Relaxed structures: Sb

The crystal structure of Sb was changed from Pm-3m to P21/m or R-3m. The composition was held, and the atoms and the lattice relaxed within each structure's symmetry.

Sb (R-3m), relaxed in PBEsol+D3(BJ) (GPAW):
{"group": "R-3m", "cell": {"a": 4.263, "c": 10.693}, "sites": [["Sb", "6c", 0, 0, 0.2386]]}
